Relaxed structures: CuAgGa2Se4

The Ag and Ga atoms of CuAgGa2Se4 were arranged in different patterns on the sites that they share. All patterns used one cell of 16 atoms with 6 of these sites, and the atoms and the lattice relaxed.

CuAgGa2Se4 (C2), relaxed in r2SCAN (VASP):
{"group": "C2", "cell": {"a": 8.18, "b": 11.149, "c": 5.785, "beta": 134.98}, "sites": [["Ag", "2b", 0, 0.25, 0.5], ["Cu", "2a", 0, 0.0002, 0], ["Ga", "2a", 0, 0.4999, 0], ["Ga", "2b", 0, 0.75, 0.5], ["Se", "4c", 0.2351, 0.8817, 0.9715], ["Se", "4c", 0.2362, 0.6182, 0.5009]]}

CuAgGa2Se4 (C2), relaxed in PBEsol (VASP):
{"group": "C2", "cell": {"a": 8.1, "b": 11.165, "c": 5.728, "beta": 135.0}, "sites": [["Ag", "2b", 0, 0.2499, 0.5], ["Cu", "2a", 0, 0, 0], ["Ga", "2a", 0, 0.5, 0], ["Ga", "2b", 0, 0.75, 0.5], ["Se", "4c", 0.2357, 0.8815, 0.4941], ["Se", "4c", 0.2416, 0.6186, 0.9773]]}

CuAgGa2Se4 (Fmm2), relaxed in r2SCAN (VASP):
{"group": "Fmm2", "cell": {"a": 7.957, "b": 7.957, "c": 11.776}, "sites": [["Ag", "4a", 0, 0, 0.5004], ["Cu", "4a", 0, 0, 0.9996], ["Ga", "8b", 0.25, 0.25, 0.25], ["Se", "8c", 0, 0.2349, 0.8709], ["Se", "8d", 0.2345, 0, 0.1291]]}

CuAgGa2Se4 (Fmm2), relaxed in PBEsol (VASP):
{"group": "Fmm2", "cell": {"a": 7.954, "b": 7.954, "c": 11.589}, "sites": [["Ag", "4a", 0, 0, 0.5], ["Cu", "4a", 0, 0, 0], ["Ga", "8b", 0.25, 0.25, 0.25], ["Se", "8c", 0, 0.2353, 0.8733], ["Se", "8d", 0.2353, 0, 0.1267]]}

CuAgGa2Se4 (Aem2), relaxed in PBEsol (VASP):
{"group": "Aem2", "cell": {"a": 8.049, "b": 8.003, "c": 11.454}, "sites": [["Ag", "4a", 0, 0, 0.0053], ["Cu", "4c", 0.2605, 0.25, 0.7502], ["Ga", "4b", 0.5, 0, 0.4892], ["Ga", "4c", 0.2438, 0.25, 0.2508], ["Se", "4c", 0.0064, 0.25, 0.6448], ["Se", "4c", 0.4991, 0.25, 0.6219], ["Se", "8d", 0.2562, 0.0045, 0.8689]]}

CuAgGa2Se4 (P1), relaxed in PBEsol (VASP):
16
Lattice="-2.8399 2.8507 5.6942 2.8363 -2.8467 5.6903 5.7047 5.7258 0" pbc="T T T"
Cu 5.673 5.658 0.036
Ga 2.969 5.648 2.679
Ga 5.677 2.938 2.843
Ga 2.765 0.058 3.03
Se 4.183 4.231 4.238
Se 1.522 1.514 4.36
Ga 5.646 0.053 5.678
Cu 2.871 2.892 5.678
Ag 5.689 5.712 5.67
Se 4.273 1.525 7.01
Se 1.467 4.249 7.07
Se 7.151 4.184 7.072
Se -1.435 1.501 7.189
Ag 2.837 0.012 8.519
Se 4.344 4.265 9.921
Se 1.356 1.425 10.081
